HfFeCoNi (Pmm2)

This crystal was derived from MnFeCoNi (Pmm2; itself made from NiFe by substitution) by replacing Mn by Hf.

Method
VASP relaxed the cell in PBEsol, with PBE PAW potentials (Fe, Co, Ni, Hf_pv), a 500 eV cutoff, Gaussian smearing of 0.1 eV. That geometry also served for r2SCAN (VASP). A copy was also relaxed with the machine-learned potential MACE-MPA-0.

Computing times, on virtual CPUs of a shared AMD EPYC server
Method | k-points | One run
PBEsol (VASP) | 15×11×8 | 4.3 min on 2 CPUs
r2SCAN (VASP) | 15×11×8 | 20 min on 2 CPUs
MACE-MPA-0 | n/a | under 1 s on 1 CPU
One run is the wall time to compute the 4-atom cell from scratch, at fixed geometry with those k-points, plus any analysis of its bands, orbitals and charges, which differs between methods.

The cell's proportions changed by 46% as it relaxed. A machine-learned potential finds that this structure, once disturbed, distorts and gains at least 12 meV per atom. The relaxed crystal lies within 0.1 Å of the higher symmetry P4mm. In a test of crystals so near a higher symmetry, about one in twenty had stopped over 1 meV per atom short of its minimum. The Fermi velocity is from interpolated bands, which at times puts it 10 to 20% too low. The density of states is a broadened average over interpolated bands, and can be 20% or more from the value at the Fermi level itself. Bulk HfFeCoNi was computed with parallel spins. At its relaxed geometry under PBEsol, one antiparallel start ends within 15 meV per magnetic atom, so the true order is left open.

Structure
Orthorhombic, Pmm2 (No. 25), with a = 3.081 Å, b = 3.162 Å, c = 5.347 Å
Hf 1a (0, 0, 0.002)
Fe 1a (0, 0, 0.504)
Co 1d (1/2, 1/2, 0.724)
Ni 1d (1/2, 1/2, 0.269)

Stability
At 0 K, MACE-MPA-0 finds it unstable, with imaginary vibration in a supercell of 16 atoms (down to 73i cm⁻¹).

Properties
Property | PBEsol | MACE-MPA-0 | r2SCAN
Formation energy (eV/atom) | −0.161 | −0.174 | n/a
Spin moment per atom (μB) | 0.90 | n/a | 0.97
Volume per atom (Å³) | 13.02 | 13.85 | n/a
Bulk modulus (GPa) | n/a | 150 | n/a
Density of states at E_F (states/eV per atom) | 0.95 | n/a | 0.64
Mean Fermi velocity (10⁵ m/s) | 2.2 | n/a | 2.9

It has no band gap in PBEsol, and the states at the Fermi level are mainly Fe d and Co d.